Relaxed structures: Ca3Pt2Au

Films of Ca3Pt2Au were cut with (010) or (100) faces. Each has the bulk's composition, and bare surfaces. Indices refer to the conventional cell of the ordered crystal (Cmmm). On the cubic axes of the simpler crystal in which Pt and Au aren't told apart, (010) is of the type {110} and (100) is of the type {110}. The in-plane lattice was held at the bulk's, and all atoms relaxed.

Ca3Pt2Au (Cmmm), relaxed in PBEsol (VASP):
{"group": "Cmmm", "cell": {"a": 4.907, "b": 14.664, "c": 3.519}, "sites": [["Au", "2c", 0, 0.5, 0.5], ["Ca", "2a", 0, 0, 0], ["Ca", "4i", 0, 0.3278, 0], ["Pt", "4j", 0, 0.1641, 0.5]]}

The (010) surface of Ca3Pt2Au (Cmmm), 14.7 Å film, relaxed in r2SCAN (VASP):
12
Lattice="3.5532 0 0 0 4.9662 0 0 0 25.3996" pbc="T T F"
Ca 0 0 6.354
Pt 1.777 2.483 6.785
Au 1.777 0 8.829
Ca 0 2.483 9.057
Ca 0 0 11.493
Pt 1.777 2.483 11.527
Pt 1.777 0 13.873
Ca 0 2.483 13.907
Ca 0 0 16.343
Au 1.777 2.483 16.57
Pt 1.777 0 18.614
Ca 0 2.483 19.046

The (010) surface of Ca3Pt2Au (Cmmm), 14.7 Å film, relaxed in PBEsol (VASP):
12
Lattice="3.519 0 0 0 4.9072 0 0 0 25.3996" pbc="T T F"
Ca 0 0 6.393
Pt 1.76 2.454 6.871
Au 1.76 0 8.83
Ca 0 2.454 9.113
Ca 0 0 11.488
Pt 1.76 2.454 11.568
Pt 1.76 0 13.832
Ca 0 2.454 13.912
Ca 0 0 16.286
Au 1.76 2.454 16.57
Pt 1.76 0 18.528
Ca 0 2.454 19.006

The (100) surface of Ca3Pt2Au (Cmmm), 9.8 Å film, relaxed in r2SCAN (VASP):
24
Lattice="3.5532 0 0 0 14.8379 0 0 0 20.3564" pbc="T T F"
Ca 0 7.419 6.298
Ca 0 2.74 6.406
Ca 0 12.098 6.406
Au 1.777 0 6.478
Pt 1.777 5.069 6.806
Pt 1.777 9.769 6.806
Pt 1.777 2.464 8.731
Pt 1.777 12.373 8.731
Au 1.777 7.419 8.829
Ca 0 0 8.872
Ca 0 4.922 9.086
Ca 0 9.916 9.086
Ca 0 2.497 11.271
Ca 0 12.341 11.271
Au 1.777 0 11.528
Ca 0 7.419 11.484
Pt 1.777 4.955 11.625
Pt 1.777 9.883 11.625
Pt 1.777 2.35 13.55
Pt 1.777 12.488 13.55
Au 1.777 7.419 13.878
Ca 0 4.679 13.95
Ca 0 10.159 13.95
Ca 0 0 14.058

The (100) surface of Ca3Pt2Au (Cmmm), 9.8 Å film, relaxed in PBEsol (VASP):
24
Lattice="3.519 0 0 0 14.6646 0 0 0 20.3564" pbc="T T F"
Ca 0 7.332 6.309
Ca 0 2.691 6.42
Ca 0 11.974 6.42
Au 1.76 0 6.565
Pt 1.76 5.002 6.855
Pt 1.76 9.662 6.855
Pt 1.76 2.438 8.714
Pt 1.76 12.227 8.714
Au 1.76 7.332 8.797
Ca 0 0 8.916
Ca 0 4.861 9.103
Ca 0 9.804 9.103
Ca 0 2.471 11.253
Ca 0 12.193 11.253
Ca 0 7.332 11.44
Au 1.76 0 11.559
Pt 1.76 4.895 11.642
Pt 1.76 9.77 11.642
Pt 1.76 2.33 13.502
Pt 1.76 12.335 13.502
Au 1.76 7.332 13.791
Ca 0 4.642 13.936
Ca 0 10.023 13.936
Ca 0 0 14.047
